Relaxed structures: PdPt5GeSi5

One point defect at a time was put into PdPt5GeSi5: Si vacancy (site 3 of 5); Pt vacancy (site 5 of 5). The perfect cell has 48 atoms. Its lattice was held, and the atoms relaxed.

PdPt5GeSi5 (P4mm), relaxed in r2SCAN:
{"group": "P4mm", "cell": {"a": 3.448, "c": 14.868}, "sites": [["Ge", "1a", 0, 0, 0.9445], ["Pd", "1a", 0, 0, 0.4429], ["Pt", "1a", 0, 0, 0.1121], ["Pt", "1a", 0, 0, 0.7692], ["Pt", "1b", 0.5, 0.5, 0.2269], ["Pt", "1b", 0.5, 0.5, 0.5577], ["Pt", "1b", 0.5, 0.5, 0.89], ["Si", "1a", 0, 0, 0.2794], ["Si", "1a", 0, 0, 0.6092], ["Si", "1b", 0.5, 0.5, 0.0583], ["Si", "1b", 0.5, 0.5, 0.3889], ["Si", "1b", 0.5, 0.5, 0.7209]]}

PdPt5GeSi5 (P4mm), relaxed in PBEsol:
{"group": "P4mm", "cell": {"a": 3.421, "c": 14.88}, "sites": [["Ge", "1b", 0.5, 0.5, 0.0549], ["Pd", "1b", 0.5, 0.5, 0.5564], ["Pt", "1a", 0, 0, 0.1115], ["Pt", "1a", 0, 0, 0.4431], ["Pt", "1a", 0, 0, 0.7736], ["Pt", "1b", 0.5, 0.5, 0.2301], ["Pt", "1b", 0.5, 0.5, 0.887], ["Si", "1a", 0, 0, 0.2796], ["Si", "1a", 0, 0, 0.6113], ["Si", "1a", 0, 0, 0.9421], ["Si", "1b", 0.5, 0.5, 0.3905], ["Si", "1b", 0.5, 0.5, 0.7199]]}

A neutral Si vacancy (site 3 of 5) in PdPt5GeSi5 (P4mm), 48-atom cell, relaxed in r2SCAN:
{"group": "Fmm2", "cell": {"a": 6.896, "b": 13.792, "c": 29.735}, "sites": [["Ge", "16e", 0.2495, 0.125, 0.9723], ["Pd", "16e", 0.2317, 0.1305, 0.7214], ["Pt", "4a", 0, 0, 0.1116], ["Pt", "4a", 0, 0, 0.2808], ["Pt", "4a", 0, 0, 0.4449], ["Pt", "4a", 0, 0, 0.6122], ["Pt", "4a", 0, 0, 0.779], ["Pt", "4a", 0, 0, 0.9452], ["Pt", "8c", 0, 0.2424, 0.2801], ["Pt", "8c", 0, 0.2457, 0.6135], ["Pt", "8c", 0, 0.2496, 0.445], ["Pt", "16e", 0.2487, 0.1249, 0.8846], ["Pt", "16e", 0.2491, 0.126, 0.5556], ["Si", "4a", 0, 0, 0.03], ["Si", "4a", 0, 0, 0.3604], ["Si", "4a", 0, 0, 0.5289], ["Si", "4a", 0, 0, 0.6935], ["Si", "4a", 0, 0, 0.8602], ["Si", "8c", 0, 0.2382, 0.1942], ["Si", "8c", 0, 0.2498, 0.0295], ["Si", "8c", 0, 0.25, 0.3603], ["Si", "16e", 0.2365, 0.1194, 0.1407], ["Si", "16e", 0.25, 0.1234, 0.8039]]}

A neutral Si vacancy (site 3 of 5) in PdPt5GeSi5 (P4mm), 48-atom cell, relaxed in PBEsol:
{"group": "Fmm2", "cell": {"a": 6.843, "b": 13.686, "c": 29.76}, "sites": [["Ge", "16e", 0.2495, 0.125, 0.9726], ["Pd", "16e", 0.2353, 0.1291, 0.7218], ["Pt", "4a", 0, 0, 0.1115], ["Pt", "4a", 0, 0, 0.2799], ["Pt", "4a", 0, 0, 0.4441], ["Pt", "4a", 0, 0, 0.612], ["Pt", "4a", 0, 0, 0.7787], ["Pt", "4a", 0, 0, 0.9444], ["Pt", "8c", 0, 0.2437, 0.2796], ["Pt", "8c", 0, 0.2454, 0.6134], ["Pt", "8c", 0, 0.2496, 0.4443], ["Pt", "16e", 0.2491, 0.1249, 0.8849], ["Pt", "16e", 0.2496, 0.126, 0.5561], ["Si", "4a", 0, 0, 0.0298], ["Si", "4a", 0, 0, 0.3597], ["Si", "4a", 0, 0, 0.5288], ["Si", "4a", 0, 0, 0.6936], ["Si", "4a", 0, 0, 0.8599], ["Si", "8c", 0, 0.2412, 0.1942], ["Si", "8c", 0, 0.2499, 0.0293], ["Si", "8c", 0, 0.25, 0.86], ["Si", "16e", 0.2367, 0.1196, 0.1412], ["Si", "16e", 0.2499, 0.1235, 0.804]]}

A neutral Pt vacancy (site 5 of 5) in PdPt5GeSi5 (P4mm), 48-atom cell, relaxed in r2SCAN:
{"group": "Fmm2", "cell": {"a": 6.896, "b": 13.792, "c": 29.735}, "sites": [["Ge", "4a", 0, 0, 0.0921], ["Ge", "4a", 0, 0, 0.5973], ["Ge", "8c", 0, 0.2473, 0.0971], ["Pd", "4a", 0, 0, 0.3463], ["Pd", "4a", 0, 0, 0.848], ["Pd", "8c", 0, 0.2498, 0.8464], ["Pt", "4a", 0, 0, 0.1792], ["Pt", "4a", 0, 0, 0.5092], ["Pt", "4a", 0, 0, 0.6812], ["Pt", "8c", 0, 0.2425, 0.0094], ["Pt", "8c", 0, 0.2499, 0.681], ["Pt", "16e", 0.2479, 0.1245, 0.5694], ["Pt", "16e", 0.2483, 0.1249, 0.9041], ["Pt", "16e", 0.2499, 0.1247, 0.7385], ["Si", "4a", 0, 0, 0.264], ["Si", "4a", 0, 0, 0.429], ["Si", "4a", 0, 0, 0.7655], ["Si", "4a", 0, 0, 0.9364], ["Si", "8c", 0, 0.2464, 0.4295], ["Si", "8c", 0, 0.2494, 0.2646], ["Si", "16e", 0.2422, 0.1266, 0.4858], ["Si", "16e", 0.2482, 0.1241, 0.1538], ["Si", "16e", 0.2484, 0.1244, 0.8198]]}

A neutral Pt vacancy (site 5 of 5) in PdPt5GeSi5 (P4mm), 48-atom cell, relaxed in PBEsol:
{"group": "Fmm2", "cell": {"a": 6.843, "b": 13.686, "c": 29.76}, "sites": [["Ge", "4a", 0, 0, 0.0923], ["Ge", "4a", 0, 0, 0.5976], ["Ge", "8c", 0, 0.2475, 0.0975], ["Pd", "4a", 0, 0, 0.3467], ["Pd", "4a", 0, 0, 0.8483], ["Pd", "8c", 0, 0.2499, 0.3468], ["Pt", "4a", 0, 0, 0.1796], ["Pt", "4a", 0, 0, 0.5096], ["Pt", "4a", 0, 0, 0.6816], ["Pt", "8c", 0, 0.2432, 0.0098], ["Pt", "8c", 0, 0.2497, 0.6815], ["Pt", "16e", 0.2472, 0.1247, 0.5687], ["Pt", "16e", 0.2474, 0.1248, 0.9037], ["Pt", "16e", 0.2499, 0.1246, 0.7383], ["Si", "4a", 0, 0, 0.2644], ["Si", "4a", 0, 0, 0.4291], ["Si", "4a", 0, 0, 0.7658], ["Si", "4a", 0, 0, 0.9369], ["Si", "8c", 0, 0.2462, 0.4297], ["Si", "8c", 0, 0.2495, 0.265], ["Si", "16e", 0.2449, 0.1257, 0.4855], ["Si", "16e", 0.2482, 0.1241, 0.1536], ["Si", "16e", 0.2484, 0.1244, 0.8197]]}
